Relaxed structures: WTe2

Biaxial strain was applied to a sheet of WTe2 in its plane. Positive strain is tensile. Only the atoms relaxed in the strained cells.

A sheet of WTe2, -1% biaxial strain in its plane, relaxed in PBEsol (VASP):
6
Lattice="3.4021 0 0 0 6.1853 0 0 0 17.191" pbc="T T F"
Te 0 4.323 6.499
Te 1.701 1.281 7.106
W 1.701 3.703 8.495
W 0 5.916 8.694
Te 0 2.153 10.084
Te 1.701 5.296 10.691

A sheet of WTe2, +1% biaxial strain in its plane, relaxed in PBEsol (VASP):
6
Lattice="3.4708 0 0 0 6.3103 0 0 0 17.191" pbc="T T F"
Te 0 4.406 6.524
Te 1.735 1.302 7.14
W 1.735 3.783 8.493
W 0 6.03 8.697
Te 0 2.201 10.05
Te 1.735 5.408 10.666

A sheet of WTe2, +2% biaxial strain in its plane, relaxed in PBEsol (VASP):
6
Lattice="3.5052 0 0 0 6.3728 0 0 0 17.191" pbc="T T F"
Te 0 4.448 6.536
Te 1.753 1.31 7.156
W 1.753 3.822 8.492
W 0 6.089 8.698
Te 0 2.227 10.033
Te 1.753 5.463 10.654
